Relaxed structures: ZnSiN2

A uniaxial stress strained ZnSiN2 along [0001]. Positive strain is tensile. Indices refer to the conventional cell of the ordered crystal (R-3m). The atoms and the rest of the lattice relaxed, so that the only stress is the imposed one.

ZnSiN2 (R-3m), +0.8% uniaxial strain along [0001], relaxed in PBEsol (VASP):
{"group": "R-3m", "cell": {"a": 2.818, "c": 15.02}, "sites": [["N", "6c", 0, 0, 0.2658], ["Si", "3a", 0, 0, 0], ["Zn", "3b", 0, 0, 0.5]]}

ZnSiN2 (R-3m), +1.6% uniaxial strain along [0001], relaxed in PBEsol (VASP):
{"group": "R-3m", "cell": {"a": 2.815, "c": 15.139}, "sites": [["N", "6c", 0, 0, 0.2661], ["Si", "3a", 0, 0, 0], ["Zn", "3b", 0, 0, 0.5]]}

ZnSiN2 (R-3m), +2.4% uniaxial strain along [0001], relaxed in PBEsol (VASP):
{"group": "R-3m", "cell": {"a": 2.812, "c": 15.258}, "sites": [["N", "6c", 0, 0, 0.2664], ["Si", "3a", 0, 0, 0], ["Zn", "3b", 0, 0, 0.5]]}

ZnSiN2 (R-3m), +2.4% uniaxial strain along [0001], other dimensions held, relaxed in PBEsol (VASP):
{"group": "R-3m", "cell": {"a": 2.821, "c": 15.258}, "sites": [["N", "6c", 0, 0, 0.2664], ["Si", "3a", 0, 0, 0], ["Zn", "3b", 0, 0, 0.5]]}
